Relaxed structures: MgLaZn2In

One point defect at a time was put into MgLaZn2In: Zn-on-Mg antisite; Mg-on-Zn antisite; La-on-In antisite. The perfect cell has 25 atoms. Its lattice was held, and the atoms relaxed.

A neutral Zn-on-Mg antisite in MgLaZn2In (I-4m2), 25-atom cell, relaxed in r2SCAN:
{"group": "I-4", "cell": {"a": 9.911, "c": 11.446}, "sites": [["In", "2c", 0, 0.5, 0.25], ["In", "8g", 0.1015, 0.803, 0.749], ["La", "2b", 0, 0, 0.5], ["La", "8g", 0.0994, 0.3009, 0.9953], ["Mg", "8g", 0.1003, 0.7976, 0.2505], ["Zn", "2d", 0, 0.5, 0.75], ["Zn", "4e", 0, 0, 0.1062], ["Zn", "8g", 0.0958, 0.309, 0.6125], ["Zn", "8g", 0.0994, 0.3009, 0.3978]]}

A neutral Zn-on-Mg antisite in MgLaZn2In (I-4m2), 25-atom cell, relaxed in PBEsol:
{"group": "I-4", "cell": {"a": 9.804, "c": 11.363}, "sites": [["In", "2a", 0, 0, 0], ["In", "8g", 0.1012, 0.3025, 0.499], ["La", "2c", 0, 0.5, 0.25], ["La", "8g", 0.0995, 0.8008, 0.7454], ["Mg", "8g", 0.1005, 0.2979, 0.0008], ["Zn", "2b", 0, 0, 0.5], ["Zn", "4f", 0, 0.5, 0.644], ["Zn", "8g", 0.0956, 0.8096, 0.3618], ["Zn", "8g", 0.0997, 0.8007, 0.148]]}

A neutral Mg-on-Zn antisite in MgLaZn2In (I-4m2), 25-atom cell, relaxed in r2SCAN:
25
Lattice="-2.2163 6.6488 -5.7229 6.6488 2.2163 -5.7229 -6.6488 -2.2163 -5.7229" pbc="T T T"
In -2.225 4.437 -14.289
Mg 0.016 6.661 -14.298
La -0.034 0.03 -11.419
La 0 4.433 -11.447
La -4.404 4.467 -11.436
Zn -2.226 2.206 -10.232
Zn 2.216 2.203 -10.241
Zn 2.226 6.659 -10.232
Zn -6.649 2.216 -10.118
Mg -2.282 4.434 -8.652
Mg 2.282 4.431 -8.652
Mg -2.216 0 -8.583
In -4.424 2.212 -8.566
In 0.004 2.172 -8.63
In -0.004 6.693 -8.63
Zn -4.435 -0.01 -6.944
Zn 0.003 0.01 -6.944
Zn -4.399 4.434 -6.933
Mg 0 4.433 -6.922
Zn 4.399 4.431 -6.933
La -2.245 2.182 -5.713
La 2.25 2.186 -5.697
Zn 0 0.013 -4.519
In -2.216 0 -2.864
Mg -0.016 2.204 -2.853

A neutral Mg-on-Zn antisite in MgLaZn2In (I-4m2), 25-atom cell, relaxed in PBEsol:
25
Lattice="-2.1922 6.5765 -5.6817 6.5765 2.1922 -5.6817 -6.5765 -2.1922 -5.6817" pbc="T T T"
In -2.204 4.391 -14.183
Mg 0.018 6.592 -14.192
La -4.354 4.421 -11.351
La 0 4.384 -11.372
La -0.036 0.03 -11.337
Zn -2.204 2.18 -10.164
Zn 2.194 2.177 -10.173
Zn 2.204 6.589 -10.164
Zn -6.576 2.192 -10.042
In 0.003 2.151 -8.574
Mg -2.248 4.386 -8.594
Mg 2.248 4.383 -8.594
In -0.003 6.618 -8.574
Mg -2.192 0 -8.519
In -4.373 2.186 -8.501
Zn -4.389 -0.016 -6.891
Zn 0.004 0.016 -6.891
Zn -4.345 4.385 -6.882
Mg 0 4.384 -6.857
Zn 4.345 4.384 -6.882
La -2.222 2.155 -5.669
La 2.228 2.162 -5.655
Zn -0.002 0.015 -4.491
In -2.192 0 -2.842
Mg -0.018 2.177 -2.829

A neutral La-on-In antisite in MgLaZn2In (I-4m2), 25-atom cell, relaxed in r2SCAN:
{"group": "I-4", "cell": {"a": 9.911, "c": 11.446}, "sites": [["In", "8g", 0.1027, 0.2996, 0.0035], ["La", "2b", 0, 0, 0.5], ["La", "2d", 0, 0.5, 0.75], ["La", "8g", 0.1009, 0.7958, 0.2462], ["Mg", "2a", 0, 0, 0], ["Mg", "8g", 0.1034, 0.3104, 0.5019], ["Zn", "4f", 0, 0.5, 0.1448], ["Zn", "8g", 0.0948, 0.8045, 0.8575], ["Zn", "8g", 0.1075, 0.7864, 0.6508]]}

A neutral La-on-In antisite in MgLaZn2In (I-4m2), 25-atom cell, relaxed in PBEsol:
{"group": "I-4", "cell": {"a": 9.804, "c": 11.363}, "sites": [["In", "8g", 0.1028, 0.2993, 0.0045], ["La", "2b", 0, 0, 0.5], ["La", "2d", 0, 0.5, 0.75], ["La", "8g", 0.1001, 0.7964, 0.247], ["Mg", "2a", 0, 0, 0], ["Mg", "8g", 0.1032, 0.3098, 0.5018], ["Zn", "4f", 0, 0.5, 0.1451], ["Zn", "8g", 0.0936, 0.8041, 0.8571], ["Zn", "8g", 0.1078, 0.7863, 0.6505]]}
